W4Ni (I4/m)

This crystal was modelled from Fe4Ni (I4/m) by replacing Fe by W.

PBEsol: plane-wave DFT (VASP), gave the structure
SevenNet-l3i5: machine-learned potential, relaxed for itself
r2SCAN: meta-GGA DFT (GPAW), at the PBEsol geometry

Computing times, on virtual CPUs of a shared Intel Xeon server
Method | k-points | One run
PBEsol (VASP) | 15×15×15 | not given
OFR2 (VASP) | 15×15×15 | not given
r2SCAN (GPAW) | 15×15×15 | 17 min on 8 CPUs
SevenNet-l3i5 | n/a | under 1 s on 1 CPU
One run is the wall time to compute the 5-atom cell from scratch, at fixed geometry with those k-points, plus any analysis of its bands, orbitals and charges, which differs between methods.

The properties listed below are for a state with no moment on Ni. The density of states is a broadened average over interpolated bands, and can be 20% or more from the value at the Fermi level itself. A review of the runs doubts the density of states, as the average over energy may be far from the value at the Fermi level itself, and can even change the other way.

data_W4Ni
_symmetry_space_group_name_H-M 'I4/m'
_symmetry_Int_Tables_number 87
_cell_length_a 6.803
_cell_length_b 6.803
_cell_length_c 3.206
_cell_angle_alpha 90
_cell_angle_beta 90
_cell_angle_gamma 90
loop_
_atom_site_label
_atom_site_fract_x
_atom_site_fract_y
_atom_site_fract_z
W1 0.2028 0.3982 0
Ni1 0 0 0

Method | Formation energy (eV/atom) | Volume per atom (Å³) | Bulk modulus (GPa) | Density of states at E_F (states/eV per atom)
PBEsol | 0.210 | 14.84 | n/a | 0.94
SevenNet-l3i5 | 0.052 | 15.45 | 260 | n/a
r2SCAN | n/a | n/a | n/a | 0.79

It has no band gap in PBEsol, and the states at the Fermi level are mainly W d and Ni d.

At 0 K, SevenNet-l3i5 finds no imaginary vibration in a supercell of 40 atoms. In PBEsol it is unstable against its elements.